Relaxed structures: W7Co6

Biaxial strain was applied to W7Co6 in the (10-10) plane. Positive strain is tensile. The atoms and the rest of the lattice relaxed, so that the only stress is the imposed one.

W7Co6 (R-3m), relaxed in r2SCAN:
{"group": "R-3m", "cell": {"a": 4.77, "c": 25.738}, "sites": [["Co", "18h", 0.0067, 0.5034, 0.4119], ["W", "3a", 0, 0, 0], ["W", "6c", 0, 0, 0.1646], ["W", "6c", 0, 0, 0.347], ["W", "6c", 0, 0, 0.4506]]}

W7Co6 (R-3m), relaxed in PBEsol:
{"group": "R-3m", "cell": {"a": 4.753, "c": 25.663}, "sites": [["Co", "18h", 0.0065, 0.5033, 0.412], ["W", "3a", 0, 0, 0], ["W", "6c", 0, 0, 0.1645], ["W", "6c", 0, 0, 0.347], ["W", "6c", 0, 0, 0.4507]]}

W7Co6 (R-3m), -2.4% biaxial strain in the (10-10) plane, relaxed in r2SCAN:
{"group": "C2/m", "cell": {"a": 8.438, "b": 4.655, "c": 8.828, "beta": 108.42}, "sites": [["Co", "4i", 0.0926, 0, 0.7663], ["Co", "8j", 0.1645, 0.2549, 0.2365], ["W", "2a", 0, 0, 0], ["W", "4i", 0.0497, 0.5, 0.6482], ["W", "4i", 0.154, 0.5, 0.9607], ["W", "4i", 0.1645, 0, 0.4946]]}

W7Co6 (R-3m), -2.4% biaxial strain in the (10-10) plane, relaxed in PBEsol:
{"group": "C2/m", "cell": {"a": 8.411, "b": 4.639, "c": 8.8, "beta": 108.41}, "sites": [["Co", "4i", 0.0925, 0, 0.7661], ["Co", "8j", 0.1646, 0.2547, 0.237], ["W", "2a", 0, 0, 0], ["W", "4i", 0.0496, 0.5, 0.6479], ["W", "4i", 0.1541, 0.5, 0.9609], ["W", "4i", 0.1642, 0, 0.4946]]}

W7Co6 (R-3m), -1.2% biaxial strain in the (10-10) plane, relaxed in r2SCAN:
{"group": "C2/m", "cell": {"a": 8.357, "b": 4.712, "c": 8.921, "beta": 108.12}, "sites": [["Co", "4i", 0.0921, 0, 0.7653], ["Co", "8j", 0.164, 0.2549, 0.2361], ["W", "2a", 0, 0, 0], ["W", "4i", 0.0496, 0.5, 0.6482], ["W", "4i", 0.1534, 0.5, 0.9599], ["W", "4i", 0.1646, 0, 0.4942]]}

W7Co6 (R-3m), -1.2% biaxial strain in the (10-10) plane, relaxed in PBEsol:
{"group": "C2/m", "cell": {"a": 8.327, "b": 4.696, "c": 8.893, "beta": 108.11}, "sites": [["Co", "4i", 0.092, 0, 0.7651], ["Co", "8j", 0.1641, 0.2547, 0.2366], ["W", "2a", 0, 0, 0], ["W", "4i", 0.0495, 0.5, 0.6479], ["W", "4i", 0.1535, 0.5, 0.9601], ["W", "4i", 0.1644, 0, 0.4942]]}

W7Co6 (R-3m), +1.2% biaxial strain in the (10-10) plane, relaxed in r2SCAN:
{"group": "C2/m", "cell": {"a": 8.17, "b": 4.826, "c": 9.104, "beta": 107.47}, "sites": [["Co", "4i", 0.0907, 0, 0.7631], ["Co", "8j", 0.1633, 0.2552, 0.2352], ["W", "2a", 0, 0, 0], ["W", "4i", 0.0492, 0.5, 0.6483], ["W", "4i", 0.1527, 0.5, 0.9583], ["W", "4i", 0.1644, 0, 0.4928]]}

W7Co6 (R-3m), +1.2% biaxial strain in the (10-10) plane, relaxed in PBEsol:
{"group": "C2/m", "cell": {"a": 8.143, "b": 4.81, "c": 9.076, "beta": 107.47}, "sites": [["Co", "4i", 0.0904, 0, 0.7626], ["Co", "8j", 0.1633, 0.2551, 0.2354], ["W", "2a", 0, 0, 0], ["W", "4i", 0.049, 0.5, 0.6477], ["W", "4i", 0.1526, 0.5, 0.9579], ["W", "4i", 0.1645, 0, 0.4923]]}

W7Co6 (R-3m), +2.4% biaxial strain in the (10-10) plane, relaxed in r2SCAN:
{"group": "C2/m", "cell": {"a": 8.098, "b": 4.884, "c": 9.198, "beta": 107.18}, "sites": [["Co", "4i", 0.0899, 0, 0.7616], ["Co", "8j", 0.1631, 0.2553, 0.2345], ["W", "2a", 0, 0, 0], ["W", "4i", 0.0489, 0.5, 0.6484], ["W", "4i", 0.1522, 0.5, 0.9576], ["W", "4i", 0.1642, 0, 0.4915]]}

W7Co6 (R-3m), +2.4% biaxial strain in the (10-10) plane, relaxed in PBEsol:
{"group": "C2/m", "cell": {"a": 8.069, "b": 4.867, "c": 9.169, "beta": 107.19}, "sites": [["Co", "4i", 0.0895, 0, 0.7609], ["Co", "8j", 0.1631, 0.2552, 0.2346], ["W", "2a", 0, 0, 0], ["W", "4i", 0.0487, 0.5, 0.6477], ["W", "4i", 0.1519, 0.5, 0.957], ["W", "4i", 0.1644, 0, 0.4909]]}

W7Co6 (R-3m), +2.4% biaxial strain in the (10-10) plane, other dimensions held, relaxed in r2SCAN:
{"group": "C2/m", "cell": {"a": 8.26, "b": 4.884, "c": 9.209, "beta": 107.4}, "sites": [["Co", "4i", 0.0905, 0, 0.7629], ["Co", "8j", 0.1633, 0.255, 0.2354], ["W", "2a", 0, 0, 0], ["W", "4i", 0.0492, 0.5, 0.6486], ["W", "4i", 0.1526, 0.5, 0.958], ["W", "4i", 0.1641, 0, 0.492]]}

W7Co6 (R-3m), +2.4% biaxial strain in the (10-10) plane, other dimensions held, relaxed in PBEsol:
{"group": "C2/m", "cell": {"a": 8.233, "b": 4.867, "c": 9.18, "beta": 107.39}, "sites": [["Co", "4i", 0.0902, 0, 0.7623], ["Co", "8j", 0.1634, 0.2549, 0.2356], ["W", "2a", 0, 0, 0], ["W", "4i", 0.049, 0.5, 0.6479], ["W", "4i", 0.1525, 0.5, 0.9575], ["W", "4i", 0.1641, 0, 0.4914]]}
